Relaxed structures: LaPt2Si2

In LaPt2Si2, every La atom was replaced by Y or Dy. Each began in the structure of LaPt2Si2, and the atoms and the lattice relaxed within its symmetry.

LaPt2Si2 (P4/nmm), relaxed in PBEsol:
{"group": "P4/nmm", "origin": 2, "cell": {"a": 4.266, "c": 9.832}, "sites": [["La", "2c", 0.25, 0.25, 0.256], ["Pt", "2a", 0.25, 0.75, 0], ["Pt", "2c", 0.25, 0.25, 0.6205], ["Si", "2b", 0.25, 0.75, 0.5], ["Si", "2c", 0.25, 0.25, 0.8695]]}

YPt2Si2 (P4/nmm), relaxed in PBEsol:
{"group": "P4/nmm", "origin": 2, "cell": {"a": 4.151, "c": 9.802}, "sites": [["Pt", "2a", 0.25, 0.75, 0], ["Pt", "2c", 0.25, 0.25, 0.6242], ["Si", "2b", 0.25, 0.75, 0.5], ["Si", "2c", 0.25, 0.25, 0.8657], ["Y", "2c", 0.25, 0.25, 0.2541]]}

DyPt2Si2 (P4/nmm), spin-polarized, relaxed in PBEsol (doubtful):
{"group": "P4/nmm", "origin": 2, "cell": {"a": 4.168, "c": 9.763}, "sites": [["Dy", "2c", 0.25, 0.25, 0.2558], ["Pt", "2a", 0.25, 0.75, 0], ["Pt", "2c", 0.25, 0.25, 0.6245], ["Si", "2b", 0.25, 0.75, 0.5], ["Si", "2c", 0.25, 0.25, 0.8668]]}

DyPt2Si2 (P4/nmm), spin-polarized, relaxed in r2SCAN:
{"group": "P4/nmm", "origin": 2, "cell": {"a": 4.2, "c": 9.802}, "sites": [["Dy", "2c", 0.25, 0.25, 0.2559], ["Pt", "2a", 0.25, 0.75, 0], ["Pt", "2c", 0.25, 0.25, 0.6244], ["Si", "2b", 0.25, 0.75, 0.5], ["Si", "2c", 0.25, 0.25, 0.868]]}

DyPt2Si2 (P4/nmm), held on the lattice of LaPt2Si2, spin-polarized, relaxed in PBEsol:
{"group": "P4/nmm", "origin": 2, "cell": {"a": 4.266, "c": 9.832}, "sites": [["Dy", "2c", 0.25, 0.25, 0.2563], ["Pt", "2a", 0.25, 0.75, 0], ["Pt", "2c", 0.25, 0.25, 0.6228], ["Si", "2b", 0.25, 0.75, 0.5], ["Si", "2c", 0.25, 0.25, 0.8692]]}
